Relaxed structures: LaHg2

One point defect at a time was put into LaHg2: Hg vacancy; Hg-on-La antisite; B interstitial. The perfect cell has 36 atoms. Its lattice was held, and the atoms relaxed.

A neutral Hg vacancy in LaHg2 (P6/mmm), 36-atom cell, relaxed in PBEsol (VASP):
{"group": "P-6m2", "cell": {"a": 10.019, "c": 10.442}, "sites": [["Hg", "1e", "2/3", "1/3", 0], ["Hg", "2g", 0, 0, 0.3475], ["Hg", "2i", "2/3", "1/3", 0.3244], ["Hg", "3j", 0.0036, 0.5018, 0], ["Hg", "3j", 0.1574, 0.3147, 0], ["Hg", "6n", 0.0005, 0.5003, 0.3298], ["Hg", "6n", 0.1662, 0.3323, 0.334], ["La", "1d", "1/3", "2/3", 0.5], ["La", "2h", "1/3", "2/3", 0.1657], ["La", "3k", 0.3387, 0.1693, 0.5], ["La", "6n", 0.3293, 0.1647, 0.1647]]}

A neutral Hg-on-La antisite in LaHg2 (P6/mmm), 36-atom cell, relaxed in PBEsol (VASP):
{"group": "P6/mmm", "cell": {"a": 10.019, "c": 10.442}, "sites": [["Hg", "1a", 0, 0, 0], ["Hg", "2d", "1/3", "2/3", 0.5], ["Hg", "4h", "1/3", "2/3", 0.1597], ["Hg", "6m", 0.1658, 0.3316, 0.5], ["Hg", "12o", 0.1658, 0.3316, 0.1691], ["La", "2e", 0, 0, 0.3232], ["La", "3f", 0, 0.5, 0], ["La", "6i", 0, 0.5, 0.3314]]}

A neutral B interstitial in LaHg2 (P6/mmm), 36-atom cell, relaxed in PBEsol (VASP):
{"group": "Cmmm", "cell": {"a": 10.019, "b": 17.353, "c": 10.442}, "sites": [["B", "2a", 0, 0, 0], ["Hg", "4j", 0, 0.0833, 0.5], ["Hg", "4j", 0, 0.4164, 0.5], ["Hg", "8n", 0, 0.0867, 0.169], ["Hg", "8n", 0, 0.416, 0.18], ["Hg", "8q", 0.2485, 0.3331, 0.5], ["Hg", "16r", 0.2486, 0.3331, 0.167], ["La", "4g", 0.2362, 0.5, 0], ["La", "4i", 0, 0.2519, 0], ["La", "8n", 0, 0.2476, 0.3351], ["La", "8o", 0.2497, 0, 0.3364]]}
